Relaxed structures: BiGaO3

In BiGaO3, every Ga atom was replaced by Al or In. Each began in the structure of BiGaO3, and the atoms and the lattice relaxed within its symmetry.

BiGaO3 (Cm), relaxed in rev-vdW-DF2 (VASP):
{"group": "Cm", "cell": {"a": 5.244, "b": 5.228, "c": 4.786, "beta": 91.91}, "sites": [["Bi", "2a", 0.0406, 0, 0.0409], ["Ga", "2a", 0.0703, 0.5, 0.4833], ["O", "2a", 0.0891, 0.5, 0.8675], ["O", "4b", 0.3201, 0.2511, 0.3397]]}

BiGaO3 (Cm), relaxed in r2SCAN+D4 (our DFT code):
{"group": "Cm", "cell": {"a": 5.238, "b": 5.217, "c": 4.701, "beta": 92.5}, "sites": [["Bi", "2a", 0.0265, 0, 0.04], ["Ga", "2a", 0.0706, 0.5, 0.4792], ["O", "2a", 0.0964, 0.5, 0.8669], ["O", "4b", 0.3233, 0.2528, 0.3426]]}

BiGaO3 (Cm), relaxed in r2SCAN-L (VASP):
{"group": "Cm", "cell": {"a": 5.262, "b": 5.239, "c": 4.776, "beta": 92.61}, "sites": [["Bi", "2a", 0.0279, 0, 0.0419], ["Ga", "2a", 0.0711, 0.5, 0.4815], ["O", "2a", 0.0961, 0.5, 0.8655], ["O", "4b", 0.3226, 0.2524, 0.3411]]}

BiGaO3 (Cm), relaxed in r2SCANh+SOC (our DFT code):
{"group": "Cm", "cell": {"a": 5.271, "b": 5.241, "c": 4.71, "beta": 93.09}, "sites": [["Bi", "2a", 0.0119, 0, 0.0406], ["Ga", "2a", 0.0717, 0.5, 0.4771], ["O", "2a", 0.1017, 0.5, 0.8645], ["O", "4b", 0.3274, 0.2549, 0.3445]]}

BiGaO3 (Cm), relaxed in LDA (CP2K):
{"group": "Cm", "cell": {"a": 5.21, "b": 5.185, "c": 4.72, "beta": 92.1}, "sites": [["Bi", "2a", 0.0354, 0, 0.0387], ["Ga", "2a", 0.0709, 0.5, 0.4824], ["O", "2a", 0.0915, 0.5, 0.8686], ["O", "4b", 0.3212, 0.2514, 0.3408]]}

BiAlO3 (Cm), relaxed in HSE06 (our DFT code):
{"group": "Cm", "cell": {"a": 5.155, "b": 5.133, "c": 4.523, "beta": 92.33}, "sites": [["Al", "2a", 0.0706, 0.5, 0.4684], ["Bi", "2a", 0.0262, 0, 0.0324], ["O", "2a", 0.0941, 0.5, 0.8598], ["O", "4b", 0.3246, 0.253, 0.3553]]}

BiAlO3 (Cm), relaxed in PBEsol (our DFT code):
{"group": "Cm", "cell": {"a": 5.156, "b": 5.142, "c": 4.435, "beta": 91.51}, "sites": [["Al", "2a", 0.0695, 0.5, 0.465], ["Bi", "2a", 0.0411, 0, 0.0251], ["O", "2a", 0.086, 0.5, 0.8677], ["O", "4b", 0.3218, 0.2516, 0.3567]]}

BiAlO3 (Cm), relaxed in r2SCAN (our DFT code):
{"group": "Cm", "cell": {"a": 5.159, "b": 5.143, "c": 4.495, "beta": 91.96}, "sites": [["Al", "2a", 0.07, 0.5, 0.4674], ["Bi", "2a", 0.0326, 0, 0.0292], ["O", "2a", 0.0908, 0.5, 0.862], ["O", "4b", 0.3234, 0.2523, 0.3563]]}

BiAlO3 (Cm), relaxed in rev-vdW-DF2 (VASP):
{"group": "Cm", "cell": {"a": 5.161, "b": 5.154, "c": 4.472, "beta": 91.03}, "sites": [["Al", "2a", 0.069, 0.5, 0.4664], ["Bi", "2a", 0.0505, 0, 0.0248], ["O", "2a", 0.0804, 0.5, 0.8666], ["O", "4b", 0.3202, 0.2509, 0.3567]]}

BiAlO3 (Cm), relaxed in r2SCAN+D4 (our DFT code):
{"group": "Cm", "cell": {"a": 5.152, "b": 5.138, "c": 4.433, "beta": 91.71}, "sites": [["Al", "2a", 0.0696, 0.5, 0.4654], ["Bi", "2a", 0.0353, 0, 0.0259], ["O", "2a", 0.089, 0.5, 0.8655], ["O", "4b", 0.3232, 0.2522, 0.3573]]}

BiAlO3 (Cm), relaxed in r2SCAN-L (VASP):
{"group": "Cm", "cell": {"a": 5.154, "b": 5.141, "c": 4.504, "beta": 91.65}, "sites": [["Al", "2a", 0.0692, 0.5, 0.4679], ["Bi", "2a", 0.0389, 0, 0.0277], ["O", "2a", 0.0878, 0.5, 0.8622], ["O", "4b", 0.3221, 0.2519, 0.3568]]}

BiAlO3 (Cm), relaxed in r2SCANh+SOC (our DFT code):
{"group": "Cm", "cell": {"a": 5.17, "b": 5.148, "c": 4.465, "beta": 92.25}, "sites": [["Al", "2a", 0.0705, 0.5, 0.4657], ["Bi", "2a", 0.0218, 0, 0.0277], ["O", "2a", 0.095, 0.5, 0.8629], ["O", "4b", 0.3265, 0.2538, 0.3575]]}

BiAlO3 (Cm), relaxed in LDA (CP2K):
{"group": "Cm", "cell": {"a": 5.15, "b": 5.135, "c": 4.316, "beta": 91.31}, "sites": [["Al", "2a", 0.0692, 0.5, 0.4604], ["Bi", "2a", 0.0418, 0, 0.0178], ["O", "2a", 0.0849, 0.5, 0.872], ["O", "4b", 0.3222, 0.2515, 0.3605]]}

BiInO3 (Cm), unstable to distortion according to a learned potential, relaxed in HSE06 (our DFT code):
{"group": "Cm", "cell": {"a": 5.708, "b": 5.605, "c": 5.157, "beta": 95.6}, "sites": [["Bi", "2a", 0.4747, 0.5, 0.0627], ["In", "2a", 0.0762, 0.5, 0.4764], ["O", "2a", 0.1244, 0.5, 0.8721], ["O", "4b", 0.3325, 0.2616, 0.33]]}

BiInO3 (Cm), unstable to distortion according to a learned potential, relaxed in PBEsol (our DFT code):
{"group": "Cm", "cell": {"a": 5.6, "b": 5.52, "c": 5.185, "beta": 94.89}, "sites": [["Bi", "2a", 0.4917, 0.5, 0.0608], ["In", "2a", 0.0769, 0.5, 0.4842], ["O", "2a", 0.1191, 0.5, 0.8778], ["O", "4b", 0.3262, 0.2564, 0.3242]]}

BiInO3 (Cm), unstable to distortion according to a learned potential, relaxed in r2SCAN (our DFT code):
{"group": "Cm", "cell": {"a": 5.693, "b": 5.605, "c": 5.086, "beta": 94.61}, "sites": [["Bi", "2a", 0.4812, 0.5, 0.0568], ["In", "2a", 0.0745, 0.5, 0.4768], ["O", "2a", 0.1215, 0.5, 0.8791], ["O", "4b", 0.3315, 0.2603, 0.3292]]}

BiInO3 (Cm), unstable to distortion according to a learned potential, relaxed in rev-vdW-DF2 (VASP):
{"group": "Cm", "cell": {"a": 5.592, "b": 5.527, "c": 5.222, "beta": 94.28}, "sites": [["Bi", "2a", 0.0003, 0, 0.0597], ["In", "2a", 0.0756, 0.5, 0.4872], ["O", "2a", 0.1169, 0.5, 0.88], ["O", "4b", 0.3237, 0.2547, 0.3222]]}

BiInO3 (Cm), unstable to distortion according to a learned potential, relaxed in r2SCAN+D4 (our DFT code):
{"group": "Cm", "cell": {"a": 5.673, "b": 5.589, "c": 5.038, "beta": 94.14}, "sites": [["Bi", "2a", 0.4833, 0.5, 0.0541], ["In", "2a", 0.0734, 0.5, 0.4769], ["O", "2a", 0.1207, 0.5, 0.882], ["O", "4b", 0.3314, 0.26, 0.3291]]}

BiInO3 (Cm), unstable to distortion according to a learned potential, relaxed in r2SCAN-L (VASP):
{"group": "Cm", "cell": {"a": 5.677, "b": 5.594, "c": 5.144, "beta": 94.67}, "sites": [["Bi", "2a", 0.4857, 0.5, 0.0576], ["In", "2a", 0.0755, 0.5, 0.4801], ["O", "2a", 0.1201, 0.5, 0.8797], ["O", "4b", 0.3294, 0.2587, 0.3269]]}

BiInO3 (Cm), unstable to distortion according to a learned potential, relaxed in r2SCANh+SOC (our DFT code):
{"group": "Cm", "cell": {"a": 5.765, "b": 5.658, "c": 4.938, "beta": 94.21}, "sites": [["Bi", "2a", 0.4732, 0.5, 0.0503], ["In", "2a", 0.0723, 0.5, 0.469], ["O", "2a", 0.1218, 0.5, 0.8836], ["O", "4b", 0.3364, 0.2638, 0.3341]]}

BiInO3 (Cm), unstable to distortion according to a learned potential, relaxed in LDA (CP2K):
{"group": "Cm", "cell": {"a": 5.537, "b": 5.455, "c": 5.147, "beta": 94.19}, "sites": [["Bi", "2a", 0.0005, 0, 0.057], ["In", "2a", 0.0764, 0.5, 0.4878], ["O", "2a", 0.115, 0.5, 0.8821], ["O", "4b", 0.3242, 0.2544, 0.3221]]}

BiAlO3 (Cm), held on the lattice of BiGaO3, relaxed in HSE06 (our DFT code):
{"group": "Cm", "cell": {"a": 5.266, "b": 5.233, "c": 4.789, "beta": 93.45}, "sites": [["Al", "2a", 0.0726, 0.5, 0.4729], ["Bi", "2a", 0.0061, 0, 0.048], ["O", "2a", 0.1068, 0.5, 0.8436], ["O", "4b", 0.3273, 0.2543, 0.3534]]}

BiAlO3 (Cm), held on the lattice of BiGaO3, relaxed in PBEsol (our DFT code):
{"group": "Cm", "cell": {"a": 5.227, "b": 5.204, "c": 4.759, "beta": 92.42}, "sites": [["Al", "2a", 0.0715, 0.5, 0.473], ["Bi", "2a", 0.0231, 0, 0.0435], ["O", "2a", 0.0993, 0.5, 0.8489], ["O", "4b", 0.3231, 0.2523, 0.3529]]}

BiAlO3 (Cm), held on the lattice of BiGaO3, relaxed in r2SCAN (our DFT code):
{"group": "Cm", "cell": {"a": 5.256, "b": 5.232, "c": 4.744, "beta": 92.82}, "sites": [["Al", "2a", 0.0717, 0.5, 0.4722], ["Bi", "2a", 0.0143, 0, 0.0437], ["O", "2a", 0.1026, 0.5, 0.8471], ["O", "4b", 0.3258, 0.2535, 0.3541]]}

BiAlO3 (Cm), held on the lattice of BiGaO3, relaxed in rev-vdW-DF2 (VASP):
{"group": "Cm", "cell": {"a": 5.242, "b": 5.227, "c": 4.788, "beta": 91.84}, "sites": [["Al", "2a", 0.0706, 0.5, 0.4739], ["Bi", "2a", 0.0308, 0, 0.0429], ["O", "2a", 0.0957, 0.5, 0.8486], ["O", "4b", 0.3215, 0.2515, 0.3529]]}

BiAlO3 (Cm), held on the lattice of BiGaO3, relaxed in r2SCAN+D4 (our DFT code):
{"group": "Cm", "cell": {"a": 5.237, "b": 5.217, "c": 4.701, "beta": 92.51}, "sites": [["Al", "2a", 0.0712, 0.5, 0.4716], ["Bi", "2a", 0.0175, 0, 0.0412], ["O", "2a", 0.1007, 0.5, 0.8496], ["O", "4b", 0.3254, 0.2532, 0.3544]]}

BiAlO3 (Cm), held on the lattice of BiGaO3, relaxed in r2SCAN-L (VASP):
{"group": "Cm", "cell": {"a": 5.262, "b": 5.239, "c": 4.777, "beta": 92.63}, "sites": [["Al", "2a", 0.0716, 0.5, 0.4729], ["Bi", "2a", 0.0175, 0, 0.0435], ["O", "2a", 0.1015, 0.5, 0.8458], ["O", "4b", 0.3248, 0.253, 0.3545]]}

BiAlO3 (Cm), held on the lattice of BiGaO3, relaxed in r2SCANh+SOC (our DFT code):
{"group": "Cm", "cell": {"a": 5.271, "b": 5.241, "c": 4.71, "beta": 93.08}, "sites": [["Al", "2a", 0.0722, 0.5, 0.4707], ["Bi", "2a", 0.0047, 0, 0.0418], ["O", "2a", 0.1047, 0.5, 0.8479], ["O", "4b", 0.3293, 0.255, 0.3554]]}

BiAlO3 (Cm), held on the lattice of BiGaO3, relaxed in LDA (CP2K):
{"group": "Cm", "cell": {"a": 5.209, "b": 5.186, "c": 4.72, "beta": 92.09}, "sites": [["Al", "2a", 0.0715, 0.5, 0.4733], ["Bi", "2a", 0.0259, 0, 0.041], ["O", "2a", 0.0973, 0.5, 0.8491], ["O", "4b", 0.3228, 0.2519, 0.354]]}
